Trigonal ScGa6As7 from first principles

This crystal was derived from InGa6N7 (R3m; itself made from GaN by substitution) by replacing N by As, then replacing In by Sc.

Method
HSE06: hybrid DFT (VASP), gave the structure
r2SCAN: meta-GGA DFT (VASP), relaxed for itself
PET-OMat-S+D3(BJ): machine-learned potential, relaxed for itself

Computing times, on virtual CPUs of a shared Intel Xeon server
Method | k-points | One run
HSE06 (VASP) | 3×3×3 | 16 min on 16 CPUs
r2SCAN (VASP) | 7×7×7 | 3.6 min on 8 CPUs
PET-OMat-S+D3(BJ) | n/a | under 1 s on 1 CPU
One run is the wall time to compute the 14-atom cell from scratch, at fixed geometry with those k-points, plus any analysis of its bands, orbitals and charges, which differs between methods. Semilocal runs correct the energies, forces and stresses of HSE06 (VASP) for a coarse k-mesh, and a single run's time leaves them out.

The HSE06 k-mesh is coarse, which can put its gap about 0.1 eV off.

Structure
The crystal is trigonal (R3m). Its primitive cell in extended XYZ format, in Å:
14
Lattice="-2.0184 3.496 0 -4.0368 0 0 0 -2.3307 23.427" pbc="T T T"
As -2.018 1.165 1.082
As -4.037 2.331 4.342
As -4.037 0 7.61
As -2.018 1.165 10.879
As -2.018 -1.165 14.148
As -4.037 0 17.414
As -2.018 1.165 20.714
Ga -2.018 1.165 3.541
Ga -4.037 2.331 6.805
Ga -4.037 0 10.074
Ga -2.018 1.165 13.343
Ga -2.018 -1.165 16.613
Ga -4.037 0 19.875
Sc -2.018 1.165 23.404

Stability
At 0 K, PET-OMat-S+D3(BJ) finds a vibration that is very soft or unstable.

Properties
Property | Method and value
Band gap (eV) | HSE06 gives 1.39, r2SCAN gives 0.95
Formation energy (eV/atom) | HSE06 gives −0.537, r2SCAN gives −0.524, PET-OMat-S+D3(BJ) gives −0.344
Volume per atom (Å³) | HSE06 gives 23.62, r2SCAN gives 23.53, PET-OMat-S+D3(BJ) gives 23.60
Harmonic-mean electron mass (m_e) | r2SCAN gives 0.082
Harmonic-mean hole mass (m_e) | r2SCAN gives 0.22

In HSE06 the gap is nearly direct; the valence edge is mainly As p; the conduction edge is mainly Ga s and As s. PBEsol in the program VASP disagrees on the band gap, giving 0.52 eV.